Relaxed structures: Y5Ti3N8

A uniaxial stress strained Y5Ti3N8 along [1-100]. Positive strain is tensile. The atoms and the rest of the lattice relaxed, so that the only stress is the imposed one.

Y5Ti3N8 (R-3m), relaxed in N12 (VASP):
{"group": "R-3m", "cell": {"a": 6.469, "c": 15.954}, "sites": [["N", "6c", 0, 0, 0.2598], ["N", "18h", 0.0155, 0.5078, 0.2578], ["Ti", "9e", 0, 0.5, 0], ["Y", "3a", 0, 0, 0], ["Y", "3b", 0, 0, 0.5], ["Y", "9d", 0, 0.5, 0.5]]}

Y5Ti3N8 (R-3m), relaxed in HISS (our DFT code):
{"group": "R-3m", "cell": {"a": 6.49, "c": 16.032}, "sites": [["N", "6c", 0, 0, 0.2601], ["N", "18h", 0.0166, 0.5083, 0.2583], ["Ti", "9e", 0, 0.5, 0], ["Y", "3a", 0, 0, 0], ["Y", "3b", 0, 0, 0.5], ["Y", "9d", 0, 0.5, 0.5]]}

Y5Ti3N8 (R-3m), -1.6% uniaxial strain along [1-100], relaxed in r2SCAN (our DFT code):
{"group": "C2/m", "cell": {"a": 11.148, "b": 6.563, "c": 6.547, "beta": 124.53}, "sites": [["N", "4i", 0.2396, 0.5, 0.2207], ["N", "4i", 0.2498, 0, 0.2277], ["N", "8j", 0.0122, 0.2614, 0.7734], ["Ti", "2b", 0, 0.5, 0], ["Ti", "4e", 0.25, 0.25, 0], ["Y", "2a", 0, 0, 0], ["Y", "2c", 0, 0, 0.5], ["Y", "2d", 0, 0.5, 0.5], ["Y", "4f", 0.25, 0.25, 0.5]]}

Y5Ti3N8 (R-3m), -1.6% uniaxial strain along [1-100], relaxed in PBEsol (our DFT code):
{"group": "C2/m", "cell": {"a": 11.056, "b": 6.509, "c": 6.497, "beta": 124.46}, "sites": [["N", "4i", 0.2394, 0.5, 0.2199], ["N", "4i", 0.2499, 0, 0.2268], ["N", "8j", 0.0125, 0.2618, 0.7741], ["Ti", "2b", 0, 0.5, 0], ["Ti", "4e", 0.25, 0.25, 0], ["Y", "2a", 0, 0, 0], ["Y", "2c", 0, 0, 0.5], ["Y", "2d", 0, 0.5, 0.5], ["Y", "4f", 0.25, 0.25, 0.5]]}

Y5Ti3N8 (R-3m), -1.6% uniaxial strain along [1-100], relaxed in N12 (VASP):
{"group": "C2/m", "cell": {"a": 11.026, "b": 6.492, "c": 6.477, "beta": 124.51}, "sites": [["N", "4i", 0.2393, 0.5, 0.2199], ["N", "4i", 0.2499, 0, 0.2274], ["N", "8j", 0.0124, 0.2615, 0.7737], ["Ti", "2b", 0, 0.5, 0], ["Ti", "4e", 0.25, 0.25, 0], ["Y", "2a", 0, 0, 0], ["Y", "2c", 0, 0, 0.5], ["Y", "2d", 0, 0.5, 0.5], ["Y", "4f", 0.25, 0.25, 0.5]]}

Y5Ti3N8 (R-3m), -1.6% uniaxial strain along [1-100], relaxed in HSE06 (our DFT code):
{"group": "C2/m", "cell": {"a": 11.087, "b": 6.527, "c": 6.518, "beta": 124.5}, "sites": [["N", "4i", 0.2392, 0.5, 0.2193], ["N", "4i", 0.2498, 0, 0.2263], ["N", "8j", 0.0129, 0.2621, 0.7748], ["Ti", "2b", 0, 0.5, 0], ["Ti", "4e", 0.25, 0.25, 0], ["Y", "2a", 0, 0, 0], ["Y", "2c", 0, 0, 0.5], ["Y", "2d", 0, 0.5, 0.5], ["Y", "4f", 0.25, 0.25, 0.5]]}

Y5Ti3N8 (R-3m), -1.6% uniaxial strain along [1-100], relaxed in HISS (our DFT code):
{"group": "C2/m", "cell": {"a": 11.062, "b": 6.513, "c": 6.505, "beta": 124.49}, "sites": [["N", "4i", 0.239, 0.5, 0.2189], ["N", "4i", 0.2498, 0, 0.2258], ["N", "8j", 0.0132, 0.2623, 0.7753], ["Ti", "2b", 0, 0.5, 0], ["Ti", "4e", 0.25, 0.25, 0], ["Y", "2a", 0, 0, 0], ["Y", "2c", 0, 0, 0.5], ["Y", "2d", 0, 0.5, 0.5], ["Y", "4f", 0.25, 0.25, 0.5]]}

Y5Ti3N8 (R-3m), -0.8% uniaxial strain along [1-100], relaxed in r2SCAN (our DFT code):
{"group": "C2/m", "cell": {"a": 11.239, "b": 6.552, "c": 6.559, "beta": 124.82}, "sites": [["N", "4i", 0.24, 0.5, 0.221], ["N", "4i", 0.2499, 0, 0.2274], ["N", "8j", 0.0119, 0.2614, 0.7732], ["Ti", "2b", 0, 0.5, 0], ["Ti", "4e", 0.25, 0.25, 0], ["Y", "2a", 0, 0, 0], ["Y", "2c", 0, 0, 0.5], ["Y", "2d", 0, 0.5, 0.5], ["Y", "4f", 0.25, 0.25, 0.5]]}

Y5Ti3N8 (R-3m), -0.8% uniaxial strain along [1-100], relaxed in PBEsol (our DFT code):
{"group": "C2/m", "cell": {"a": 11.146, "b": 6.498, "c": 6.509, "beta": 124.77}, "sites": [["N", "4i", 0.2398, 0.5, 0.2202], ["N", "4i", 0.2499, 0, 0.2266], ["N", "8j", 0.0122, 0.2618, 0.7739], ["Ti", "2b", 0, 0.5, 0], ["Ti", "4e", 0.25, 0.25, 0], ["Y", "2a", 0, 0, 0], ["Y", "2c", 0, 0, 0.5], ["Y", "2d", 0, 0.5, 0.5], ["Y", "4f", 0.25, 0.25, 0.5]]}

Y5Ti3N8 (R-3m), -0.8% uniaxial strain along [1-100], relaxed in N12 (VASP):
{"group": "C2/m", "cell": {"a": 11.115, "b": 6.481, "c": 6.488, "beta": 124.8}, "sites": [["N", "4i", 0.2397, 0.5, 0.2202], ["N", "4i", 0.2499, 0, 0.2271], ["N", "8j", 0.012, 0.2616, 0.7735], ["Ti", "2b", 0, 0.5, 0], ["Ti", "4e", 0.25, 0.25, 0], ["Y", "2a", 0, 0, 0], ["Y", "2c", 0, 0, 0.5], ["Y", "2d", 0, 0.5, 0.5], ["Y", "4f", 0.25, 0.25, 0.5]]}

Y5Ti3N8 (R-3m), -0.8% uniaxial strain along [1-100], relaxed in HSE06 (our DFT code):
{"group": "C2/m", "cell": {"a": 11.177, "b": 6.516, "c": 6.529, "beta": 124.78}, "sites": [["N", "4i", 0.2396, 0.5, 0.2197], ["N", "4i", 0.2499, 0, 0.226], ["N", "8j", 0.0126, 0.2621, 0.7746], ["Ti", "2b", 0, 0.5, 0], ["Ti", "4e", 0.25, 0.25, 0], ["Y", "2a", 0, 0, 0], ["Y", "2c", 0, 0, 0.5], ["Y", "2d", 0, 0.5, 0.5], ["Y", "4f", 0.25, 0.25, 0.5]]}

Y5Ti3N8 (R-3m), -0.8% uniaxial strain along [1-100], relaxed in HISS (our DFT code):
{"group": "C2/m", "cell": {"a": 11.152, "b": 6.501, "c": 6.516, "beta": 124.78}, "sites": [["N", "4i", 0.2394, 0.5, 0.2193], ["N", "4i", 0.2499, 0, 0.2255], ["N", "8j", 0.0128, 0.2624, 0.7751], ["Ti", "2b", 0, 0.5, 0], ["Ti", "4e", 0.25, 0.25, 0], ["Y", "2a", 0, 0, 0], ["Y", "2c", 0, 0, 0.5], ["Y", "2d", 0, 0.5, 0.5], ["Y", "4f", 0.25, 0.25, 0.5]]}

Y5Ti3N8 (R-3m), +0.8% uniaxial strain along [1-100], relaxed in r2SCAN (our DFT code):
{"group": "C2/m", "cell": {"a": 11.389, "b": 6.53, "c": 6.579, "beta": 125.12}, "sites": [["N", "4i", 0.241, 0.5, 0.2602], ["N", "4i", 0.2499, 0.5, 0.7266], ["N", "8j", 0.011, 0.2615, 0.2494], ["Ti", "2b", 0, 0.5, 0], ["Ti", "4f", 0.25, 0.25, 0.5], ["Y", "2a", 0, 0, 0], ["Y", "2c", 0, 0, 0.5], ["Y", "2d", 0, 0.5, 0.5], ["Y", "4e", 0.25, 0.25, 0]]}

Y5Ti3N8 (R-3m), +0.8% uniaxial strain along [1-100], relaxed in PBEsol (our DFT code):
{"group": "C2/m", "cell": {"a": 11.303, "b": 6.476, "c": 6.53, "beta": 125.17}, "sites": [["N", "4i", 0.2406, 0.5, 0.2604], ["N", "4i", 0.2499, 0.5, 0.7259], ["N", "8j", 0.0115, 0.2619, 0.2495], ["Ti", "2b", 0, 0.5, 0], ["Ti", "4f", 0.25, 0.25, 0.5], ["Y", "2a", 0, 0, 0], ["Y", "2c", 0, 0, 0.5], ["Y", "2d", 0, 0.5, 0.5], ["Y", "4e", 0.25, 0.25, 0]]}

Y5Ti3N8 (R-3m), +0.8% uniaxial strain along [1-100], relaxed in N12 (VASP):
{"group": "C2/m", "cell": {"a": 11.265, "b": 6.458, "c": 6.508, "beta": 125.13}, "sites": [["N", "4i", 0.2407, 0.5, 0.2605], ["N", "4i", 0.2499, 0.5, 0.7263], ["N", "8j", 0.0112, 0.2617, 0.2494], ["Ti", "2b", 0, 0.5, 0], ["Ti", "4f", 0.25, 0.25, 0.5], ["Y", "2a", 0, 0, 0], ["Y", "2c", 0, 0, 0.5], ["Y", "2d", 0, 0.5, 0.5], ["Y", "4e", 0.25, 0.25, 0]]}

Y5Ti3N8 (R-3m), +0.8% uniaxial strain along [1-100], relaxed in HSE06 (our DFT code):
{"group": "C2/m", "cell": {"a": 11.342, "b": 6.495, "c": 6.55, "beta": 125.19}, "sites": [["N", "4i", 0.2405, 0.5, 0.2606], ["N", "4i", 0.2499, 0.5, 0.7252], ["N", "8j", 0.0118, 0.2623, 0.2494], ["Ti", "2b", 0, 0.5, 0], ["Ti", "4f", 0.25, 0.25, 0.5], ["Y", "2a", 0, 0, 0], ["Y", "2c", 0, 0, 0.5], ["Y", "2d", 0, 0.5, 0.5], ["Y", "4e", 0.25, 0.25, 0]]}

Y5Ti3N8 (R-3m), +0.8% uniaxial strain along [1-100], relaxed in HISS (our DFT code):
{"group": "C2/m", "cell": {"a": 11.321, "b": 6.48, "c": 6.536, "beta": 125.21}, "sites": [["N", "4i", 0.2404, 0.5, 0.2608], ["N", "4i", 0.2499, 0.5, 0.7247], ["N", "8j", 0.012, 0.2625, 0.2494], ["Ti", "2b", 0, 0.5, 0], ["Ti", "4f", 0.25, 0.25, 0.5], ["Y", "2a", 0, 0, 0], ["Y", "2c", 0, 0, 0.5], ["Y", "2d", 0, 0.5, 0.5], ["Y", "4e", 0.25, 0.25, 0]]}

Y5Ti3N8 (R-3m), +1.6% uniaxial strain along [1-100], relaxed in r2SCAN (our DFT code):
{"group": "C2/m", "cell": {"a": 11.386, "b": 6.519, "c": 6.588, "beta": 124.69}, "sites": [["N", "4i", 0.2415, 0.5, 0.2609], ["N", "4i", 0.2498, 0.5, 0.7261], ["N", "8j", 0.0105, 0.2616, 0.2487], ["Ti", "2b", 0, 0.5, 0], ["Ti", "4f", 0.25, 0.25, 0.5], ["Y", "2a", 0, 0, 0], ["Y", "2c", 0, 0, 0.5], ["Y", "2d", 0, 0.5, 0.5], ["Y", "4e", 0.25, 0.25, 0]]}

Y5Ti3N8 (R-3m), +1.6% uniaxial strain along [1-100], relaxed in PBEsol (our DFT code):
{"group": "C2/m", "cell": {"a": 11.297, "b": 6.466, "c": 6.54, "beta": 124.74}, "sites": [["N", "4i", 0.2411, 0.5, 0.261], ["N", "4i", 0.2498, 0.5, 0.7255], ["N", "8j", 0.0111, 0.262, 0.2489], ["Ti", "2b", 0, 0.5, 0], ["Ti", "4f", 0.25, 0.25, 0.5], ["Y", "2a", 0, 0, 0], ["Y", "2c", 0, 0, 0.5], ["Y", "2d", 0, 0.5, 0.5], ["Y", "4e", 0.25, 0.25, 0]]}

Y5Ti3N8 (R-3m), +1.6% uniaxial strain along [1-100], relaxed in N12 (VASP):
{"group": "C2/m", "cell": {"a": 11.26, "b": 6.448, "c": 6.517, "beta": 124.69}, "sites": [["N", "4i", 0.2413, 0.5, 0.2612], ["N", "4i", 0.2498, 0.5, 0.7258], ["N", "8j", 0.0107, 0.2618, 0.2487], ["Ti", "2b", 0, 0.5, 0], ["Ti", "4f", 0.25, 0.25, 0.5], ["Y", "2a", 0, 0, 0], ["Y", "2c", 0, 0, 0.5], ["Y", "2d", 0, 0.5, 0.5], ["Y", "4e", 0.25, 0.25, 0]]}

Y5Ti3N8 (R-3m), +1.6% uniaxial strain along [1-100], relaxed in HSE06 (our DFT code):
{"group": "C2/m", "cell": {"a": 11.339, "b": 6.484, "c": 6.558, "beta": 124.75}, "sites": [["N", "4i", 0.2411, 0.5, 0.2613], ["N", "4i", 0.2498, 0.5, 0.7247], ["N", "8j", 0.0113, 0.2624, 0.2487], ["Ti", "2b", 0, 0.5, 0], ["Ti", "4f", 0.25, 0.25, 0.5], ["Y", "2a", 0, 0, 0], ["Y", "2c", 0, 0, 0.5], ["Y", "2d", 0, 0.5, 0.5], ["Y", "4e", 0.25, 0.25, 0]]}

Y5Ti3N8 (R-3m), +1.6% uniaxial strain along [1-100], relaxed in HISS (our DFT code):
{"group": "C2/m", "cell": {"a": 11.318, "b": 6.469, "c": 6.545, "beta": 124.77}, "sites": [["N", "4i", 0.241, 0.5, 0.2615], ["N", "4i", 0.2498, 0.5, 0.7242], ["N", "8j", 0.0115, 0.2626, 0.2487], ["Ti", "2b", 0, 0.5, 0], ["Ti", "4f", 0.25, 0.25, 0.5], ["Y", "2a", 0, 0, 0], ["Y", "2c", 0, 0, 0.5], ["Y", "2d", 0, 0.5, 0.5], ["Y", "4e", 0.25, 0.25, 0]]}

Y5Ti3N8 (R-3m), +1.6% uniaxial strain along [1-100], other dimensions held, relaxed in r2SCAN (our DFT code):
{"group": "C2/m", "cell": {"a": 11.415, "b": 6.541, "c": 6.604, "beta": 124.84}, "sites": [["N", "4i", 0.2414, 0.5, 0.2606], ["N", "4i", 0.2498, 0.5, 0.7264], ["N", "8j", 0.0106, 0.2615, 0.2489], ["Ti", "2b", 0, 0.5, 0], ["Ti", "4f", 0.25, 0.25, 0.5], ["Y", "2a", 0, 0, 0], ["Y", "2c", 0, 0, 0.5], ["Y", "2d", 0, 0.5, 0.5], ["Y", "4e", 0.25, 0.25, 0]]}

Y5Ti3N8 (R-3m), +1.6% uniaxial strain along [1-100], other dimensions held, relaxed in PBEsol (our DFT code):
{"group": "C2/m", "cell": {"a": 11.332, "b": 6.487, "c": 6.555, "beta": 124.89}, "sites": [["N", "4i", 0.241, 0.5, 0.2608], ["N", "4i", 0.2499, 0.5, 0.7257], ["N", "8j", 0.0111, 0.2619, 0.2491], ["Ti", "2b", 0, 0.5, 0], ["Ti", "4f", 0.25, 0.25, 0.5], ["Y", "2a", 0, 0, 0], ["Y", "2c", 0, 0, 0.5], ["Y", "2d", 0, 0.5, 0.5], ["Y", "4e", 0.25, 0.25, 0]]}

Y5Ti3N8 (R-3m), +1.6% uniaxial strain along [1-100], other dimensions held, relaxed in N12 (VASP):
{"group": "C2/m", "cell": {"a": 11.293, "b": 6.469, "c": 6.533, "beta": 124.85}, "sites": [["N", "4i", 0.2411, 0.5, 0.2609], ["N", "4i", 0.2498, 0.5, 0.726], ["N", "8j", 0.0108, 0.2617, 0.2489], ["Ti", "2b", 0, 0.5, 0], ["Ti", "4f", 0.25, 0.25, 0.5], ["Y", "2a", 0, 0, 0], ["Y", "2c", 0, 0, 0.5], ["Y", "2d", 0, 0.5, 0.5], ["Y", "4e", 0.25, 0.25, 0]]}

Y5Ti3N8 (R-3m), +1.6% uniaxial strain along [1-100], other dimensions held, relaxed in HSE06 (our DFT code):
{"group": "C2/m", "cell": {"a": 11.367, "b": 6.505, "c": 6.575, "beta": 124.91}, "sites": [["N", "4i", 0.2409, 0.5, 0.261], ["N", "4i", 0.2498, 0.5, 0.7249], ["N", "8j", 0.0114, 0.2623, 0.249], ["Ti", "2b", 0, 0.5, 0], ["Ti", "4f", 0.25, 0.25, 0.5], ["Y", "2a", 0, 0, 0], ["Y", "2c", 0, 0, 0.5], ["Y", "2d", 0, 0.5, 0.5], ["Y", "4e", 0.25, 0.25, 0]]}

Y5Ti3N8 (R-3m), +1.6% uniaxial strain along [1-100], other dimensions held, relaxed in HISS (our DFT code):
{"group": "C2/m", "cell": {"a": 11.346, "b": 6.491, "c": 6.561, "beta": 124.92}, "sites": [["N", "4i", 0.2408, 0.5, 0.2612], ["N", "4i", 0.2498, 0.5, 0.7244], ["N", "8j", 0.0116, 0.2625, 0.2489], ["Ti", "2b", 0, 0.5, 0], ["Ti", "4f", 0.25, 0.25, 0.5], ["Y", "2a", 0, 0, 0], ["Y", "2c", 0, 0, 0.5], ["Y", "2d", 0, 0.5, 0.5], ["Y", "4e", 0.25, 0.25, 0]]}
